Relaxed structures: RuSb2

In RuSb2, one Sb atom in 16 was replaced by Sn or Pb. All runs used one cell of 24 atoms, in which the atoms and the lattice relaxed.

RuSb2 (Pnnm), relaxed in RPBE (SIESTA):
{"group": "Pnnm", "cell": {"a": 6.106, "b": 6.826, "c": 3.267}, "sites": [["Ru", "2a", 0, 0, 0], ["Sb", "4g", 0.1821, 0.3577, 0]]}

Sn substituting for Sb in RuSb2 (Pnnm), 1 in 16, relaxed in r2SCAN (VASP):
24
Lattice="-6.0015 -0.007 -6.425 6.0015 0.007 -6.425 5.9938 -6.6957 0" pbc="T T T"
Sb 4.1 -5.744 -11.248
Ru 2.984 -3.342 -11.246
Sb 1.883 -0.941 -11.249
Ru 5.992 -6.692 -9.634
Sb 1.102 -4.289 -9.612
Sb 4.897 -2.394 -9.648
Ru 3.026 -3.335 -8.062
Sb 4.099 -5.745 -8.031
Sb 1.898 -0.946 -8.034
Sn 1.114 -4.32 -6.425
Sb 7.103 -4.296 -6.425
Sb -1.116 -2.419 -6.425
Sb 4.887 -2.425 -6.425
Ru -0.001 -0.001 -6.425
Ru 5.976 -0.023 -6.425
Sb 4.099 -5.745 -4.819
Ru 3.026 -3.335 -4.788
Sb 1.898 -0.946 -4.816
Ru 5.992 -6.692 -3.216
Sb 1.102 -4.289 -3.238
Sb 4.897 -2.394 -3.202
Sb 4.1 -5.744 -1.602
Ru 2.984 -3.342 -1.604
Sb 1.883 -0.941 -1.601

Sn substituting for Sb in RuSb2 (Pnnm), 1 in 16, relaxed in RPBE (SIESTA):
24
Lattice="-6.13 -0.004 -6.5326 6.13 0.004 -6.5326 6.1255 -6.815 0" pbc="T T T"
Sb 4.186 -5.84 -11.435
Ru 3.05 -3.402 -11.435
Sb 1.928 -0.965 -11.437
Ru 6.124 -6.81 -9.796
Sb 1.124 -4.369 -9.774
Sb 5.006 -2.431 -9.809
Sb 4.185 -5.842 -8.165
Ru 3.091 -3.395 -8.196
Sb 1.944 -0.968 -8.169
Sn 1.143 -4.408 -6.533
Sb 7.253 -4.38 -6.533
Sb -1.137 -2.453 -6.533
Sb 4.998 -2.462 -6.533
Ru 0 -0.003 -6.533
Ru 6.104 -0.026 -6.533
Sb 4.185 -5.842 -4.9
Ru 3.091 -3.395 -4.869
Sb 1.944 -0.968 -4.896
Ru 6.124 -6.81 -3.269
Sb 1.124 -4.369 -3.291
Sb 5.006 -2.431 -3.257
Sb 4.186 -5.84 -1.63
Ru 3.05 -3.402 -1.63
Sb 1.928 -0.965 -1.628

Pb substituting for Sb in RuSb2 (Pnnm), 1 in 16, relaxed in r2SCAN (VASP):
24
Lattice="-6.0122 -0.013 -6.4427 6.0122 0.013 -6.4427 5.9978 -6.703 0" pbc="T T T"
Sb 4.091 -5.76 -11.275
Ru 2.99 -3.346 -11.282
Sb 1.882 -0.942 -11.28
Ru 5.997 -6.7 -9.66
Sb 1.107 -4.296 -9.653
Sb 4.916 -2.393 -9.681
Sb 4.102 -5.746 -8.058
Ru 3.054 -3.326 -8.112
Sb 1.91 -0.945 -8.064
Pb 1.099 -4.338 -6.443
Sb 7.113 -4.301 -6.443
Sb -1.182 -2.365 -6.443
Sb 4.894 -2.441 -6.443
Ru 5.958 -0.06 -6.443
Ru 0.005 -0.007 -6.443
Sb 4.102 -5.746 -4.827
Ru 3.054 -3.326 -4.774
Sb 1.91 -0.945 -4.821
Ru 5.997 -6.7 -3.225
Sb 1.107 -4.296 -3.233
Sb 4.916 -2.393 -3.204
Sb 4.091 -5.76 -1.611
Ru 2.99 -3.346 -1.604
Sb 1.882 -0.942 -1.606

Pb substituting for Sb in RuSb2 (Pnnm), 1 in 16, relaxed in RPBE (SIESTA):
24
Lattice="-6.144 -0.0118 -6.5516 6.144 0.0118 -6.5516 6.1307 -6.821 0" pbc="T T T"
Sb 4.18 -5.855 -11.466
Ru 3.056 -3.405 -11.473
Sb 1.926 -0.967 -11.47
Ru 6.131 -6.817 -9.824
Sb 1.13 -4.377 -9.818
Sb 5.027 -2.43 -9.845
Ru 3.122 -3.386 -8.253
Sb 4.191 -5.843 -8.194
Sb 1.956 -0.967 -8.201
Pb 1.118 -4.417 -6.552
Sb 7.268 -4.383 -6.552
Sb 5.003 -2.482 -6.552
Sb -1.205 -2.397 -6.552
Ru 6.087 -0.067 -6.552
Ru 0.006 -0.006 -6.552
Sb 4.191 -5.843 -4.909
Ru 3.122 -3.386 -4.85
Sb 1.956 -0.967 -4.903
Ru 6.131 -6.817 -3.279
Sb 1.13 -4.377 -3.286
Sb 5.027 -2.43 -3.258
Sb 4.18 -5.855 -1.638
Ru 3.056 -3.405 -1.63
Sb 1.926 -0.967 -1.633
